Relaxed structures: AuCu3

In AuCu3, every Cu atom was replaced by Mg, Zn or Ag. Each began in the structure of AuCu3, and the atoms and the lattice relaxed within its symmetry.

AuCu3 (P-6m2), relaxed in PBEsol (GPAW):
{"group": "P-6m2", "cell": {"a": 2.703, "c": 8.443}, "sites": [["Au", "1b", 0, 0, 0.5], ["Cu", "1a", 0, 0, 0], ["Cu", "2h", "1/3", "2/3", 0.2327]]}

AuMg3 (P-6m2), relaxed in PBEsol (GPAW):
{"group": "P-6m2", "cell": {"a": 3.187, "c": 9.294}, "sites": [["Au", "1b", 0, 0, 0.5], ["Mg", "1a", 0, 0, 0], ["Mg", "2h", "1/3", "2/3", 0.2782]]}

AuAg3 (P-6m2), relaxed in PBEsol (GPAW):
{"group": "P-6m2", "cell": {"a": 2.857, "c": 9.513}, "sites": [["Ag", "1a", 0, 0, 0], ["Ag", "2h", "1/3", "2/3", 0.2475], ["Au", "1b", 0, 0, 0.5]]}

AuZn3 (P-6m2), held on the lattice of AuCu3, relaxed in PBEsol (GPAW):
{"group": "P-6m2", "cell": {"a": 2.702, "c": 8.444}, "sites": [["Au", "1b", 0, 0, 0.5], ["Zn", "1a", 0, 0, 0], ["Zn", "2h", "1/3", "2/3", 0.2393]]}
